Relaxed structures: NaBiTi2O6

In NaBiTi2O6, every Na atom was replaced by Li or K. Each began in the structure of NaBiTi2O6, and the atoms and the lattice relaxed within its symmetry.

NaBiTi2O6 (P4mm), relaxed in PBEsol (our DFT code):
{"group": "P4mm", "cell": {"a": 5.382, "c": 4.24}, "sites": [["Bi", "1b", 0.5, 0.5, 0.0453], ["Na", "1a", 0, 0, 0.013], ["O", "2c", 0, 0.5, 0.8728], ["O", "4d", 0.2572, 0.2572, 0.3609], ["Ti", "2c", 0, 0.5, 0.4613]]}

NaBiTi2O6 (P4mm), relaxed in vdW-DF3-opt1 (Quantum ESPRESSO):
{"group": "P4mm", "cell": {"a": 5.417, "c": 4.155}, "sites": [["Bi", "1b", 0.5, 0.5, 0.0374], ["Na", "1a", 0, 0, 0.0025], ["O", "2c", 0, 0.5, 0.8803], ["O", "4d", 0.2574, 0.2574, 0.3641], ["Ti", "2c", 0, 0.5, 0.4566]]}

NaBiTi2O6 (P4mm), relaxed in r2SCAN+D3(BJ)-ATM (our DFT code):
{"group": "P4mm", "cell": {"a": 5.374, "c": 4.279}, "sites": [["Bi", "1b", 0.5, 0.5, 0.0492], ["Na", "1a", 0, 0, 0.019], ["O", "2c", 0, 0.5, 0.8697], ["O", "4d", 0.2574, 0.2574, 0.3589], ["Ti", "2c", 0, 0.5, 0.4634]]}

NaBiTi2O6 (P4mm), relaxed in HSE06 (our DFT code):
{"group": "P4mm", "cell": {"a": 5.318, "c": 4.548}, "sites": [["Bi", "1b", 0.5, 0.5, 0.0695], ["Na", "1a", 0, 0, 0.0344], ["O", "2c", 0, 0.5, 0.8492], ["O", "4d", 0.257, 0.257, 0.3554], ["Ti", "2c", 0, 0.5, 0.4731]]}

NaBiTi2O6 (P4mm), relaxed in PBE0 (our DFT code):
{"group": "P4mm", "cell": {"a": 5.319, "c": 4.536}, "sites": [["Bi", "1b", 0.5, 0.5, 0.0684], ["Na", "1a", 0, 0, 0.0338], ["O", "2c", 0, 0.5, 0.85], ["O", "4d", 0.257, 0.257, 0.3555], ["Ti", "2c", 0, 0.5, 0.4729]]}

LiBiTi2O6 (P4mm), unstable to distortion according to a learned potential, relaxed in PBEsol (our DFT code):
{"group": "P4mm", "cell": {"a": 5.291, "c": 4.448}, "sites": [["Bi", "1b", 0.5, 0.5, 0.0332], ["Li", "1a", 0, 0, 0.1664], ["O", "2c", 0, 0.5, 0.8477], ["O", "4d", 0.254, 0.254, 0.3386], ["Ti", "2c", 0, 0.5, 0.4603]]}

LiBiTi2O6 (P4mm), unstable to distortion according to a learned potential, relaxed in LDA (GPAW) (doubtful: it relaxed to a cell whose proportions differ from the given one's by over 8%):
{"group": "P4mm", "cell": {"a": 5.307, "c": 4.191}, "sites": [["Bi", "1b", 0.5, 0.5, 0.0195], ["Li", "1a", 0, 0, 0.1592], ["O", "2c", 0, 0.5, 0.8635], ["O", "4d", 0.2555, 0.2555, 0.3407], ["Ti", "2c", 0, 0.5, 0.4507]]}

LiBiTi2O6 (P4mm), unstable to distortion according to a learned potential, relaxed in vdW-DF3-opt1 (Quantum ESPRESSO):
{"group": "P4mm", "cell": {"a": 5.319, "c": 4.383}, "sites": [["Bi", "1b", 0.5, 0.5, 0.0267], ["Li", "1a", 0, 0, 0.1623], ["O", "2c", 0, 0.5, 0.8534], ["O", "4d", 0.2541, 0.2541, 0.3397], ["Ti", "2c", 0, 0.5, 0.4576]]}

LiBiTi2O6 (P4mm), unstable to distortion according to a learned potential, relaxed in r2SCAN+D3(BJ)-ATM (our DFT code):
{"group": "P4mm", "cell": {"a": 5.297, "c": 4.448}, "sites": [["Bi", "1b", 0.5, 0.5, 0.0354], ["Li", "1a", 0, 0, 0.1671], ["O", "2c", 0, 0.5, 0.8471], ["O", "4d", 0.2543, 0.2543, 0.338], ["Ti", "2c", 0, 0.5, 0.4606]]}

LiBiTi2O6 (P4mm), unstable to distortion according to a learned potential, relaxed in HSE06 (our DFT code):
{"group": "P4mm", "cell": {"a": 5.273, "c": 4.617}, "sites": [["Bi", "1b", 0.5, 0.5, 0.0497], ["Li", "1a", 0, 0, 0.1795], ["O", "2c", 0, 0.5, 0.832], ["O", "4d", 0.2542, 0.2542, 0.3368], ["Ti", "2c", 0, 0.5, 0.4647]]}

LiBiTi2O6 (P4mm), unstable to distortion according to a learned potential, relaxed in PBE0 (our DFT code):
{"group": "P4mm", "cell": {"a": 5.273, "c": 4.606}, "sites": [["Bi", "1b", 0.5, 0.5, 0.0489], ["Li", "1a", 0, 0, 0.1788], ["O", "2c", 0, 0.5, 0.8328], ["O", "4d", 0.2543, 0.2543, 0.3369], ["Ti", "2c", 0, 0.5, 0.4646]]}

KBiTi2O6 (P4mm), relaxed in r2SCAN (our DFT code) (doubtful):
{"group": "P4mm", "cell": {"a": 5.484, "c": 4.233}, "sites": [["Bi", "1b", 0.5, 0.5, 0.0679], ["K", "1a", 0, 0, 0.9329], ["O", "2c", 0, 0.5, 0.8739], ["O", "4d", 0.2598, 0.2598, 0.3736], ["Ti", "2c", 0, 0.5, 0.4636]]}

KBiTi2O6 (P4mm), relaxed in PBEsol (our DFT code):
{"group": "P4mm", "cell": {"a": 5.486, "c": 4.118}, "sites": [["Bi", "1b", 0.5, 0.5, 0.0551], ["K", "1a", 0, 0, 0.9286], ["O", "2c", 0, 0.5, 0.8832], ["O", "4d", 0.2597, 0.2597, 0.3762], ["Ti", "2c", 0, 0.5, 0.4576]]}

KBiTi2O6 (P4mm), relaxed in LDA (GPAW):
{"group": "P4mm", "cell": {"a": 5.456, "c": 3.991}, "sites": [["Bi", "1b", 0.5, 0.5, 0.0456], ["K", "1a", 0, 0, 0.9239], ["O", "2c", 0, 0.5, 0.893], ["O", "4d", 0.2604, 0.2604, 0.3779], ["Ti", "2c", 0, 0.5, 0.4514]]}

KBiTi2O6 (P4mm), relaxed in vdW-DF3-opt1 (Quantum ESPRESSO):
{"group": "P4mm", "cell": {"a": 5.507, "c": 4.067}, "sites": [["Bi", "1b", 0.5, 0.5, 0.0472], ["K", "1a", 0, 0, 0.9235], ["O", "2c", 0, 0.5, 0.8888], ["O", "4d", 0.2597, 0.2597, 0.3785], ["Ti", "2c", 0, 0.5, 0.454]]}

KBiTi2O6 (P4mm), relaxed in r2SCAN+D3(BJ)-ATM (our DFT code):
{"group": "P4mm", "cell": {"a": 5.492, "c": 4.135}, "sites": [["Bi", "1b", 0.5, 0.5, 0.0602], ["K", "1a", 0, 0, 0.9266], ["O", "2c", 0, 0.5, 0.8812], ["O", "4d", 0.2601, 0.2601, 0.3756], ["Ti", "2c", 0, 0.5, 0.4591]]}

KBiTi2O6 (P4mm), relaxed in HSE06 (our DFT code) (doubtful: it relaxed to a cell whose proportions differ from the given one's by over 8%):
{"group": "P4mm", "cell": {"a": 5.39, "c": 4.638}, "sites": [["Bi", "1b", 0.5, 0.5, 0.095], ["K", "1a", 0, 0, 0.9606], ["O", "2c", 0, 0.5, 0.8441], ["O", "4d", 0.2587, 0.2587, 0.3677], ["Ti", "2c", 0, 0.5, 0.4777]]}

KBiTi2O6 (P4mm), relaxed in PBE0 (our DFT code) (doubtful: it relaxed to a cell whose proportions differ from the given one's by over 8%):
{"group": "P4mm", "cell": {"a": 5.394, "c": 4.602}, "sites": [["Bi", "1b", 0.5, 0.5, 0.0925], ["K", "1a", 0, 0, 0.9589], ["O", "2c", 0, 0.5, 0.8465], ["O", "4d", 0.2588, 0.2588, 0.3679], ["Ti", "2c", 0, 0.5, 0.477]]}
